Crystal record: AgLiH2O2 (P21212)

AgLiH2O2 was built from NaLiH2O2 (P21212; itself made from NaOH by substitution) by replacing Na by Cu, then replacing Cu by Ag.

Method
PBE+D3(BJ): plane-wave DFT (VASP), gave the structure
HSE06: hybrid DFT (VASP), at the PBE+D3(BJ) geometry
r2SCAN: meta-GGA DFT (Quantum ESPRESSO), at the PBE+D3(BJ) geometry

Computing times, on virtual CPUs of a shared server
Method | k-points | One run
PBE+D3(BJ) (VASP) | 3×6×9 | not given
r2SCAN (Quantum ESPRESSO) | 3×6×9 | 3.4 min on 8 CPUs
HSE06 (VASP) | 2×3×5 | not given
One run is the wall time to compute the 12-atom cell from scratch, at fixed geometry with those k-points, plus any analysis of its bands, orbitals and charges, which differs between methods.

A machine-learned potential finds that this structure, once disturbed, distorts and gains at least 29 meV per atom. The HSE06 k-mesh misses a band edge, which was reached by a step of 0.27 eV along the PBE+D3(BJ) bands.

Structure
data_AgLiH2O2
_symmetry_space_group_name_H-M 'P21212'
_symmetry_Int_Tables_number 18
_cell_length_a 5.328
_cell_length_b 8.194
_cell_length_c 3.02
_cell_angle_alpha 90
_cell_angle_beta 90
_cell_angle_gamma 90
loop_
_atom_site_label
_atom_site_fract_x
_atom_site_fract_y
_atom_site_fract_z
H1 0.2085 0.2348 0.4416
Li1 0 0 0.9196
O1 0.1573 0.1209 0.4177
Ag1 0.5 0 0.4083

Properties
Method | Band gap (eV) | Formation energy (eV/atom) | Volume per atom (Å³) | Harmonic-mean electron mass (m_e)
PBE+D3(BJ) | 1.45 | −0.999 | 10.99 | 2.192
HSE06 | 2.64 | n/a | n/a | n/a
r2SCAN | 1.69 | n/a | n/a | 2.095

In PBE+D3(BJ) the gap is indirect; the valence edge is mainly Ag d and O p. The machine-learned potential MACE-MPA-0+D3(BJ) has no result, as it relaxes the crystal to another structure.

Stability
At 0 K, PBE+D3(BJ) finds it unstable, with imaginary vibration at the zone centre (down to 34i cm⁻¹).